PbSiGe2 (I-42d)

This crystal was derived from SnSiGe2 (I-42d; itself made from SiGe by substitution) by replacing Sn by Pb.

How was it computed?
r2SCAN: meta-GGA DFT (VASP), gave the structure
PBE: plane-wave DFT (VASP), relaxed for itself
PET-OMAD-S: machine-learned potential, relaxed for itself
LAK: meta-GGA DFT (VASP), relaxed for itself

Computing times, on virtual CPUs of a shared server
Method | k-points | One run
r2SCAN (VASP) | 8×8×8 | not given
r2SCAN (GPAW) | 8×8×8 | 5.4 min on 8 CPUs
PBE (VASP) | 8×8×8 | not given
LAK (VASP) | 8×8×8 | not given
PET-OMAD-S | n/a | under 1 s on 1 CPU
One run is the wall time to compute the 8-atom cell from scratch, at fixed geometry with those k-points, plus any analysis of its bands, orbitals and charges, which differs between methods.

The density of states is a broadened average over interpolated bands, and can be 20% or more from the value at the Fermi level itself.

Where are the atoms?
The crystal is tetragonal (I-42d). Its primitive cell in POSCAR format:
PbSiGe2
1.0
-2.9689 2.9689 5.8524
2.9689 -2.9689 5.8524
2.9689 2.9689 -5.8524
Si Ge Pb
2 4 2
Direct
0 0 0
0.75 0.25 0.5
0.6693 0.125 0.0443
0.375 0.3307 0.4557
0.0807 0.625 0.9557
0.875 0.9193 0.5443
0.5 0.5 0
0.25 0.75 0.5

What does the calculation predict?
Property | r2SCAN | PBE | PET-OMAD-S | LAK
Formation energy (eV/atom) | 0.152 | 0.172 | 0.170 | 0.175
Volume per atom (Å³) | 25.79 | 26.84 | 25.78 | 27.38
Bulk modulus (GPa) | n/a | n/a | 55 | n/a
Density of states within 0.4 eV of E_F (states/eV per atom) | 0.05 | 0.10 | n/a | 0.05

It has no band gap in r2SCAN.

What is known of its stability?
At 0 K, PET-OMAD-S finds no imaginary vibration in a supercell of 64 atoms. In r2SCAN it is unstable against its elements.